Cs2WTlF6 (Fm-3m)

Cs2WTlF6 was modelled from Rb2MoTlF6 (Fm-3m) by replacing Mo by W, then replacing Rb by Cs.

How was it computed?
GPAW relaxed the cell in PBEsol, with GPAW's PBE PAW data sets, plane waves to 600 eV, Gaussian smearing of 0.1 eV. A copy was also relaxed with the machine-learned potential PET-MAD-S 1.6.

Computing times, on virtual CPUs of a shared server
Method | k-points | One run
PBEsol (GPAW) | 6×6×6 | 4.2 min on 2 CPUs
LAK (VASP) | 6×6×6 | not given
PET-MAD-S 1.6 | n/a | under 1 s on 1 CPU
One run is the wall time to compute the 10-atom cell from scratch, at fixed geometry with those k-points, plus any analysis of its bands, orbitals and charges, which differs between methods.

The density of states is a broadened average over interpolated bands, and can be 20% or more from the value at the Fermi level itself.

What does the calculation predict?
Method | Formation energy (eV/atom) | Volume per atom (Å³) | Density of states at E_F (states/eV per atom)
PBEsol | −2.126 | 20.54 | 1.61
PET-MAD-S 1.6 | −2.393 | 20.64 | n/a

It has no band gap in PBEsol, and the states at the Fermi level are mainly W d.

What is known of its stability?
At 0 K, PET-MAD-S 1.6 finds it unstable, with imaginary vibration at the zone centre (down to 57i cm⁻¹).

Where are the atoms?
The crystal is cubic, Fm-3m (No. 225), with a = 9.366 Å. Its sites are F 24e (0, 0, 0.217); Cs 8c (1/4, 1/4, 1/4); W 4a (0, 0, 0); Tl 4b (0, 0, 1/2).